Computed properties of DyNbS4 (I-4m2)

DyNbS4 was built from ErNbS4 (I-4m2; itself made from TiO2 by substitution) by replacing Er by Dy.

How was it computed?
VASP relaxed the cell in PBEsol, with PBE PAW potentials (S, Nb_sv, Dy), a 500 eV cutoff, Gaussian smearing of 0.1 eV. A copy was also relaxed with the machine-learned potential MACE-MPA-0.

Computing times, on virtual CPUs of a shared server
Method | k-points | One run
PBEsol (VASP) | 8×8×8 | 9.2 min on 16 CPUs
MACE-MPA-0 | n/a | under 1 s on 1 CPU
One run is the wall time to compute the 6-atom cell from scratch, at fixed geometry with those k-points, plus any analysis of its bands, orbitals and charges, which differs between methods.

A machine-learned potential finds that this structure, once disturbed, distorts and gains at least 93 meV per atom. The last PBEsol run on this cell left a force of 0.08 eV/Å, so it isn't at rest in the electronic state that this run found. The density of states is a broadened average over interpolated bands, and can be 20% or more from the value at the Fermi level itself. The formation energy's elemental references include the S8 molecule. PBEsol: The 4f electrons are frozen in the core as in Lu3+, so there are no 4f levels or moments; without U the 4f levels lie too near the Fermi level. The spins were started parallel, and another order may lie lower.

What does the calculation predict?
Property | PBEsol | MACE-MPA-0
Formation energy (eV/atom) | −1.157 | −1.162
Spin moment per atom (μB) | 0.84 | n/a
Volume per atom (Å³) | 23.51 | 25.98
Density of states at E_F (states/eV per atom) | 1.72 | n/a

It has no band gap in PBEsol, and the states at the Fermi level are mainly Dy f.

What is known of its stability?
At 0 K, MACE-MPA-0 finds it unstable, with imaginary vibration at the zone centre (down to 194i cm⁻¹).

Where are the atoms?
The crystal is tetragonal (I-4m2). Its primitive cell in fractional coordinates:
a, b, c = 5.015, 5.015, 6.637 Å; α, β, γ = 112.2°, 112.2°, 90°
S 0.5371 0.0371 0.0742
S 0.7581 0.7581 0.5163
S 0.9629 0.4629 0.9258
S 0.2419 0.2419 0.4837
Nb 0.75 0.25 0.5
Dy 0 0 0